Relaxed structures: Fe5CoNi4

In Fe5CoNi4, every Ni atom was replaced by Mn, Pd or Pt. Each began in the structure of Fe5CoNi4, and the atoms and the lattice relaxed within its symmetry.

Fe5CoPt4 (Cmmm), held on the lattice of Fe5CoNi4, spin-polarized, relaxed in PBEsol (Quantum ESPRESSO):
{"group": "Cmmm", "cell": {"a": 3.521, "b": 17.585, "c": 3.485}, "sites": [["Co", "2d", 0, 0, 0.5], ["Fe", "2b", 0, 0.5, 0], ["Fe", "4i", 0, 0.0928, 0], ["Fe", "4i", 0, 0.3018, 0], ["Pt", "4j", 0, 0.1984, 0.5], ["Pt", "4j", 0, 0.4052, 0.5]]}
